Relaxed structures: LaYTa2O8

A uniaxial stress strained LaYTa2O8 along [010]. Positive strain is tensile. Indices refer to the conventional cell of the ordered crystal (P2). The atoms and the rest of the lattice relaxed, so that the only stress is the imposed one.

LaYTa2O8 (P2), -0.5% uniaxial strain along [010], relaxed in PBE (Quantum ESPRESSO):
{"group": "P2", "cell": {"a": 5.249, "b": 5.642, "c": 5.433, "beta": 96.75}, "sites": [["La", "1a", 0, 0.2319, 0], ["O", "2e", 0.253, 0.0908, 0.3685], ["O", "2e", 0.2532, 0.8989, 0.8489], ["O", "2e", 0.271, 0.5714, 0.2515], ["O", "2e", 0.2809, 0.4376, 0.747], ["Ta", "1c", 0.5, 0.6859, 0], ["Ta", "1d", 0.5, 0.315, 0.5], ["Y", "1b", 0, 0.77, 0.5]]}

LaYTa2O8 (P2), +0.5% uniaxial strain along [010], relaxed in PBE (Quantum ESPRESSO):
{"group": "P2", "cell": {"a": 5.237, "b": 5.699, "c": 5.419, "beta": 96.53}, "sites": [["La", "1a", 0, 0.2308, 0], ["O", "2e", 0.2528, 0.0939, 0.369], ["O", "2e", 0.2528, 0.8958, 0.8491], ["O", "2e", 0.2709, 0.573, 0.2545], ["O", "2e", 0.2828, 0.4357, 0.7508], ["Ta", "1c", 0.5, 0.6847, 0], ["Ta", "1d", 0.5, 0.3161, 0.5], ["Y", "1b", 0, 0.7717, 0.5]]}

LaYTa2O8 (P2), +1% uniaxial strain along [010], relaxed in PBE (Quantum ESPRESSO):
{"group": "P2", "cell": {"a": 5.231, "b": 5.727, "c": 5.413, "beta": 96.4}, "sites": [["La", "1a", 0, 0.2301, 0], ["O", "2e", 0.2526, 0.8943, 0.8492], ["O", "2e", 0.2526, 0.0955, 0.3693], ["O", "2e", 0.2708, 0.5738, 0.2561], ["O", "2e", 0.2838, 0.4346, 0.7529], ["Ta", "1c", 0.5, 0.6841, 0], ["Ta", "1d", 0.5, 0.3167, 0.5], ["Y", "1b", 0, 0.7727, 0.5]]}

LaYTa2O8 (P2), +1% uniaxial strain along [010], other dimensions held, relaxed in PBE (Quantum ESPRESSO):
{"group": "P2", "cell": {"a": 5.24, "b": 5.727, "c": 5.428, "beta": 96.64}, "sites": [["La", "1a", 0, 0.2301, 0], ["O", "2e", 0.2523, 0.096, 0.3698], ["O", "2e", 0.2523, 0.8938, 0.8497], ["O", "2e", 0.2713, 0.5742, 0.2561], ["O", "2e", 0.2842, 0.4341, 0.753], ["Ta", "1c", 0.5, 0.6833, 0], ["Ta", "1d", 0.5, 0.3174, 0.5], ["Y", "1b", 0, 0.773, 0.5]]}
